Relaxed structures: BaNi2Cu3

In BaNi2Cu3, every Ni atom was replaced by Pd, Pt or Au. Each began in the structure of BaNi2Cu3, and the atoms and the lattice relaxed within its symmetry.

BaNi2Cu3 (P6/mmm), relaxed in PBEsol (our DFT code):
{"group": "P6/mmm", "cell": {"a": 5.157, "c": 3.947}, "sites": [["Ba", "1a", 0, 0, 0], ["Cu", "3g", 0, 0.5, 0.5], ["Ni", "2c", "1/3", "2/3", 0]]}

BaNi2Cu3 (P6/mmm), relaxed in LDA (VASP):
{"group": "P6/mmm", "cell": {"a": 5.096, "c": 3.903}, "sites": [["Ba", "1a", 0, 0, 0], ["Cu", "3g", 0, 0.5, 0.5], ["Ni", "2c", "1/3", "2/3", 0]]}

BaNi2Cu3 (P6/mmm), relaxed in SG4 (VASP):
{"group": "P6/mmm", "cell": {"a": 5.155, "c": 3.963}, "sites": [["Ba", "1a", 0, 0, 0], ["Cu", "3g", 0, 0.5, 0.5], ["Ni", "2c", "1/3", "2/3", 0]]}

BaNi2Cu3 (P6/mmm), relaxed in r2SCAN+SOC (our DFT code):
{"group": "P6/mmm", "cell": {"a": 5.232, "c": 3.946}, "sites": [["Ba", "1a", 0, 0, 0], ["Cu", "3g", 0, 0.5, 0.5], ["Ni", "2c", "1/3", "2/3", 0]]}

BaNi2Cu3 (P6/mmm), relaxed in HSE06 (our DFT code):
{"group": "P6/mmm", "cell": {"a": 5.256, "c": 4.015}, "sites": [["Ba", "1a", 0, 0, 0], ["Cu", "3g", 0, 0.5, 0.5], ["Ni", "2c", "1/3", "2/3", 0]]}

BaPd2Cu3 (P6/mmm), relaxed in LDA (VASP):
{"group": "P6/mmm", "cell": {"a": 5.282, "c": 4.117}, "sites": [["Ba", "1a", 0, 0, 0], ["Cu", "3g", 0, 0.5, 0.5], ["Pd", "2c", "1/3", "2/3", 0]]}

BaPd2Cu3 (P6/mmm), relaxed in SG4 (VASP):
{"group": "P6/mmm", "cell": {"a": 5.332, "c": 4.175}, "sites": [["Ba", "1a", 0, 0, 0], ["Cu", "3g", 0, 0.5, 0.5], ["Pd", "2c", "1/3", "2/3", 0]]}

BaPd2Cu3 (P6/mmm), relaxed in r2SCAN+SOC (our DFT code):
{"group": "P6/mmm", "cell": {"a": 5.416, "c": 4.17}, "sites": [["Ba", "1a", 0, 0, 0], ["Cu", "3g", 0, 0.5, 0.5], ["Pd", "2c", "1/3", "2/3", 0]]}

BaPd2Cu3 (P6/mmm), relaxed in HSE06 (our DFT code):
{"group": "P6/mmm", "cell": {"a": 5.445, "c": 4.237}, "sites": [["Ba", "1a", 0, 0, 0], ["Cu", "3g", 0, 0.5, 0.5], ["Pd", "2c", "1/3", "2/3", 0]]}

BaPt2Cu3 (P6/mmm), relaxed in LDA (VASP):
{"group": "P6/mmm", "cell": {"a": 5.388, "c": 4.036}, "sites": [["Ba", "1a", 0, 0, 0], ["Cu", "3g", 0, 0.5, 0.5], ["Pt", "2c", "1/3", "2/3", 0]]}

BaAu2Cu3 (P6/mmm), relaxed in PBEsol (our DFT code):
{"group": "P6/mmm", "cell": {"a": 5.568, "c": 4.13}, "sites": [["Au", "2c", "1/3", "2/3", 0], ["Ba", "1a", 0, 0, 0], ["Cu", "3g", 0, 0.5, 0.5]]}

BaAu2Cu3 (P6/mmm), relaxed in LDA (VASP):
{"group": "P6/mmm", "cell": {"a": 5.518, "c": 4.084}, "sites": [["Au", "2c", "1/3", "2/3", 0], ["Ba", "1a", 0, 0, 0], ["Cu", "3g", 0, 0.5, 0.5]]}

BaAu2Cu3 (P6/mmm), relaxed in SG4 (VASP):
{"group": "P6/mmm", "cell": {"a": 5.557, "c": 4.142}, "sites": [["Au", "2c", "1/3", "2/3", 0], ["Ba", "1a", 0, 0, 0], ["Cu", "3g", 0, 0.5, 0.5]]}

BaAu2Cu3 (P6/mmm), relaxed in r2SCAN+SOC (our DFT code):
{"group": "P6/mmm", "cell": {"a": 5.653, "c": 4.12}, "sites": [["Au", "2c", "1/3", "2/3", 0], ["Ba", "1a", 0, 0, 0], ["Cu", "3g", 0, 0.5, 0.5]]}

BaAu2Cu3 (P6/mmm), relaxed in HSE06 (our DFT code):
{"group": "P6/mmm", "cell": {"a": 5.694, "c": 4.197}, "sites": [["Au", "2c", "1/3", "2/3", 0], ["Ba", "1a", 0, 0, 0], ["Cu", "3g", 0, 0.5, 0.5]]}

BaPd2Cu3 (P6/mmm), held on the lattice of BaNi2Cu3, relaxed in r2SCAN (our DFT code):
{"group": "P6/mmm", "cell": {"a": 5.236, "c": 3.943}, "sites": [["Ba", "1a", 0, 0, 0], ["Cu", "3g", 0, 0.5, 0.5], ["Pd", "2c", "1/3", "2/3", 0]]}

BaPd2Cu3 (P6/mmm), held on the lattice of BaNi2Cu3, relaxed in PBEsol (our DFT code):
{"group": "P6/mmm", "cell": {"a": 5.157, "c": 3.947}, "sites": [["Ba", "1a", 0, 0, 0], ["Cu", "3g", 0, 0.5, 0.5], ["Pd", "2c", "1/3", "2/3", 0]]}

BaPd2Cu3 (P6/mmm), held on the lattice of BaNi2Cu3, relaxed in LDA (VASP):
{"group": "P6/mmm", "cell": {"a": 5.096, "c": 3.903}, "sites": [["Ba", "1a", 0, 0, 0], ["Cu", "3g", 0, 0.5, 0.5], ["Pd", "2c", "1/3", "2/3", 0]]}

BaPd2Cu3 (P6/mmm), held on the lattice of BaNi2Cu3, relaxed in SG4 (VASP):
{"group": "P6/mmm", "cell": {"a": 5.155, "c": 3.963}, "sites": [["Ba", "1a", 0, 0, 0], ["Cu", "3g", 0, 0.5, 0.5], ["Pd", "2c", "1/3", "2/3", 0]]}

BaPd2Cu3 (P6/mmm), held on the lattice of BaNi2Cu3, relaxed in r2SCAN+SOC (our DFT code):
{"group": "P6/mmm", "cell": {"a": 5.232, "c": 3.946}, "sites": [["Ba", "1a", 0, 0, 0], ["Cu", "3g", 0, 0.5, 0.5], ["Pd", "2c", "1/3", "2/3", 0]]}

BaPd2Cu3 (P6/mmm), held on the lattice of BaNi2Cu3, relaxed in HSE06 (our DFT code):
{"group": "P6/mmm", "cell": {"a": 5.256, "c": 4.015}, "sites": [["Ba", "1a", 0, 0, 0], ["Cu", "3g", 0, 0.5, 0.5], ["Pd", "2c", "1/3", "2/3", 0]]}
